Relaxed structures: AgCd2GaS4

In AgCd2GaS4, a fraction x of the S atoms was replaced by Se. Every composition used one cell of 8 atoms with 4 of these sites, and the atoms and the lattice relaxed.

AgCd2GaS4 (I-42m), relaxed in vdW-DF3-opt2 (Quantum ESPRESSO):
{"group": "I-42m", "cell": {"a": 5.799, "c": 11.097}, "sites": [["Ag", "2a", 0, 0, 0], ["Cd", "4d", 0, 0.5, 0.25], ["Ga", "2b", 0, 0, 0.5], ["S", "8i", 0.232, 0.232, 0.6164]]}

AgCd2GaS4 (I-42m), relaxed in LDA (CP2K):
{"group": "I-42m", "cell": {"a": 5.699, "c": 11.032}, "sites": [["Ag", "2a", 0, 0, 0], ["Cd", "4d", 0, 0.5, 0.25], ["Ga", "2b", 0, 0, 0.5], ["S", "8i", 0.2339, 0.2339, 0.6155]]}

AgCd2GaSeS3 (Cm), relaxed in PBEsol (our DFT code):
{"group": "Cm", "cell": {"a": 8.232, "b": 8.194, "c": 6.915, "beta": 125.99}, "sites": [["Ag", "2a", 0.0078, 0, 0.986], ["Cd", "4b", 0.002, 0.2556, 0.5082], ["Ga", "2a", 0.4925, 0, 0.9984], ["S", "2a", 0.383, 0, 0.2353], ["S", "4b", 0.3799, 0.2316, 0.7672], ["Se", "2a", 0.353, 0.5, 0.2296]]}

AgCd2GaSe2S2 (Fmm2), relaxed in PBEsol (our DFT code):
{"group": "Fmm2", "cell": {"a": 8.266, "b": 8.327, "c": 11.347}, "sites": [["Ag", "4a", 0, 0, 0.0142], ["Cd", "8b", 0.25, 0.25, 0.242], ["Ga", "4a", 0, 0, 0.5016], ["S", "8d", 0.23, 0, 0.6166], ["Se", "8c", 0, 0.2399, 0.3835]]}

AgCd2GaSe2S2 (Fmm2), relaxed in vdW-DF3-opt2 (Quantum ESPRESSO):
{"group": "Fmm2", "cell": {"a": 8.344, "b": 8.392, "c": 11.379}, "sites": [["Ag", "4a", 0, 0, 0.0132], ["Cd", "8b", 0.25, 0.25, 0.2426], ["Ga", "4a", 0, 0, 0.5016], ["S", "8d", 0.2291, 0, 0.6167], ["Se", "8c", 0, 0.2385, 0.3833]]}

AgCd2GaSe2S2 (Fmm2), relaxed in LDA (CP2K):
{"group": "Fmm2", "cell": {"a": 8.196, "b": 8.264, "c": 11.306}, "sites": [["Ag", "4a", 0, 0, 0.014], ["Cd", "8b", 0.25, 0.25, 0.2427], ["Ga", "4a", 0, 0, 0.5013], ["S", "8d", 0.2307, 0, 0.6158], ["Se", "8c", 0, 0.2409, 0.3838]]}

AgCd2GaSe3S (Cm), relaxed in PBEsol (our DFT code):
{"group": "Cm", "cell": {"a": 8.385, "b": 8.405, "c": 7.07, "beta": 125.78}, "sites": [["Ag", "2a", 0.0222, 0, 0.0134], ["Cd", "4b", 0.4936, 0.2445, 0.4923], ["Ga", "2a", 0.4945, 0, 0.002], ["S", "2a", 0.387, 0, 0.2364], ["Se", "2a", 0.3504, 0.5, 0.2299], ["Se", "4b", 0.3793, 0.2383, 0.7668]]}

AgCd2GaSe4 (I-42m), relaxed in vdW-DF3-opt2 (Quantum ESPRESSO):
{"group": "I-42m", "cell": {"a": 6.046, "c": 11.647}, "sites": [["Ag", "2a", 0, 0, 0], ["Cd", "4d", 0, 0.5, 0.25], ["Ga", "2b", 0, 0, 0.5], ["Se", "8i", 0.2352, 0.2352, 0.617]]}

AgCd2GaSe4 (I-42m), relaxed in LDA (CP2K):
{"group": "I-42m", "cell": {"a": 5.95, "c": 11.574}, "sites": [["Ag", "2a", 0, 0, 0], ["Cd", "4d", 0, 0.5, 0.25], ["Ga", "2b", 0, 0, 0.5], ["Se", "8i", 0.2372, 0.2372, 0.6167]]}
